Relaxed structures: FePt4Ni3

In FePt4Ni3, every Fe atom was replaced by Mn, Co or Pd. Each began in the structure of FePt4Ni3, and the atoms and the lattice relaxed within its symmetry.

FePt4Ni3 (P4mm), spin-polarized, relaxed in PBE (VASP):
{"group": "P4mm", "cell": {"a": 3.819, "c": 7.456}, "sites": [["Fe", "1a", 0, 0, 0.4854], ["Ni", "1b", 0.5, 0.5, 0.0135], ["Ni", "2c", 0, 0.5, 0.2513], ["Pt", "1a", 0, 0, 0.0203], ["Pt", "1b", 0.5, 0.5, 0.4809], ["Pt", "2c", 0, 0.5, 0.7486]]}

MnPt4Ni3 (P4mm), spin-polarized, relaxed in PBE (VASP):
{"group": "P4mm", "cell": {"a": 3.817, "c": 7.538}, "sites": [["Mn", "1a", 0, 0, 0.4874], ["Ni", "1b", 0.5, 0.5, 0.0137], ["Ni", "2c", 0, 0.5, 0.2468], ["Pt", "1a", 0, 0, 0.0204], ["Pt", "1b", 0.5, 0.5, 0.4813], ["Pt", "2c", 0, 0.5, 0.7518]]}

CoPt4Ni3 (P4mm), spin-polarized, relaxed in PBE (VASP):
{"group": "P4mm", "cell": {"a": 3.799, "c": 7.464}, "sites": [["Co", "1a", 0, 0, 0.4859], ["Ni", "1b", 0.5, 0.5, 0.0143], ["Ni", "2c", 0, 0.5, 0.2519], ["Pt", "1a", 0, 0, 0.02], ["Pt", "1b", 0.5, 0.5, 0.4793], ["Pt", "2c", 0, 0.5, 0.7484]]}

PdPt4Ni3 (P4mm), spin-polarized, relaxed in PBE (VASP):
{"group": "P4mm", "cell": {"a": 3.853, "c": 7.507}, "sites": [["Ni", "1b", 0.5, 0.5, 0.0172], ["Ni", "2c", 0, 0.5, 0.2428], ["Pd", "1a", 0, 0, 0.4811], ["Pt", "1a", 0, 0, 0.0215], ["Pt", "1b", 0.5, 0.5, 0.4792], ["Pt", "2c", 0, 0.5, 0.7577]]}
